Ti2MnAu2CoAl2 (P-4m2)

Ti2MnAu2CoAl2 was built from Ti2MnRh2CoAl2 (P-4m2) by replacing Rh by Au.

How was it computed?
Our DFT code relaxed the cell in PBEsol, with our DFT code's soft PAW datasets, plane waves to 420 eV, Gaussian smearing of 0.1 eV. That geometry also served for LDA (VASP). A copy was also relaxed with the machine-learned potential PET-OMat-S and N12 (VASP).

Computing times, on virtual CPUs of a shared AMD EPYC server
Method | k-points | One run
PBEsol (our DFT code) | 9×9×6 | 2.3 min on 1 CPU
LDA (VASP) | 9×9×6 | not given
N12 (VASP) | 9×9×6 | not given
r2SCAN (VASP) | 9×9×6 | not given
PET-OMat-S | n/a | under 1 s on 1 CPU
PBEsol+DMFT (w2dynamics) | 10×10×6 | not given
One run is the wall time to compute the 8-atom cell from scratch, at fixed geometry with those k-points, plus any analysis of its bands, orbitals and charges, which differs between methods. DMFT's k-points and times are for primitive cells, which can have fewer atoms, and one run covers its bands and all the iterations of its loop.

The cell's proportions changed by 28% as it relaxed. The formation energy's elemental references include antiferromagnetic fcc Mn. N12 is a nonseparable gradient functional of the Minnesota family, fitted to molecules and solids. The density of states is a broadened average over interpolated bands, and can be 20% or more from the value at the Fermi level itself. The spins were started parallel, and another order may lie lower.

Where are the atoms?
The crystal is tetragonal (P-4m2). Its primitive cell in fractional coordinates:
a, b, c = 3.963, 3.963, 7.197 Å; α, β, γ = 90°, 90°, 90°
Al 0 0.5 0.7486
Al 0.5 0 0.2514
Ti 0 0.5 0.2494
Ti 0.5 0 0.7506
Mn 0 0 0
Co 0.5 0.5 0.5
Au 0.5 0.5 0
Au 0 0 0.5

What does the calculation predict?
Property | Method and value
Formation energy (eV/atom) | PET-OMat-S gives −0.373, N12 gives −0.339
Spin moment per atom (μB) | LDA gives 0.00, N12 gives 0.07
Volume per atom (Å³) | PET-OMat-S gives 14.59, N12 gives 14.17
Bulk modulus (GPa) | PET-OMat-S gives 139
Density of states at E_F (states/eV per atom) | LDA gives 0.63, N12 gives 0.55

The hybrid HSE06 in our DFT code has no result, as its electronic state failed the program's own checks. The hybrid HISS in our DFT code has no result, as its electronic state failed the program's own checks. Dynamical mean-field theory (PBEsol+DMFT in w2dynamics; U = 7.3 eV and J = 0.88 eV on Co d; U = 6 eV and J = 0.76 eV on Mn d; U = 3.7 eV and J = 0.57 eV on Ti d) describes the paramagnet at 600 K. Such results depend on U and J. The paramagnet is a Fermi liquid. It has a mass enhancement of 1.7 and unscreened d moments of up to 1.0 μB.

What is known of its stability?
At 0 K, PET-OMat-S finds no imaginary vibration in a supercell of 32 atoms.